Computed properties of Hg3P2 (P42/nmc)

Hg3P2 was built from Zn3P2 (P42/nmc) by replacing Zn by Hg.

How was it computed?
The geometry is from PBEsol (Quantum ESPRESSO, 45 Ry cutoff) under symmetry constraints. Values from the machine-learned potential MACE-MPA-0 follow a separate relaxation.

Computing times, on virtual CPUs of a shared Intel Xeon server
Method | k-points | One run
PBEsol (Quantum ESPRESSO) | 2×2×2 | 8.3 min on 16 CPUs
r2SCAN (VASP) | 2×2×2 | not given
HSE06 (VASP) | 1×1×1 | not given
MACE-MPA-0 | n/a | under 1 s on 1 CPU
One run is the wall time to compute the 40-atom cell from scratch, at fixed geometry with those k-points, plus any analysis of its bands, orbitals and charges, which differs between methods.

A machine-learned potential finds that this structure, once disturbed, distorts and gains at least 42 meV per atom. The formation energy's elemental references include orthorhombic P.

What does the calculation predict?
Property | Method and value
Formation energy (eV/atom) | PBEsol gives 0.203, MACE-MPA-0 gives 0.232
Volume per atom (Å³) | PBEsol gives 24.05, MACE-MPA-0 gives 25.58

It has no band gap in PBEsol.

What is known of its stability?
At 0 K, MACE-MPA-0 finds a vibration that is very soft or unstable. In PBEsol it is unstable against its elements.

Where are the atoms?
{"space_group": "P42/nmc (No. 137, origin choice 1)", "abc_angstrom": [8.924, 8.924, 12.078], "angles": [90, 90, 90], "sites": [["P", "4c", 0, 0, 0.2503], ["P", "4d", 0, 0.5, 0.2409], ["P", "8f", 0.2479, 0.2479, 0], ["Hg", "8g", 0.2982, 0, 0.4071], ["Hg", "8g", 0, 0.2525, 0.3285], ["Hg", "8g", 0.2014, 0, 0.1027]]}

Hg has 4 P at 2.44 to 3.27 Å.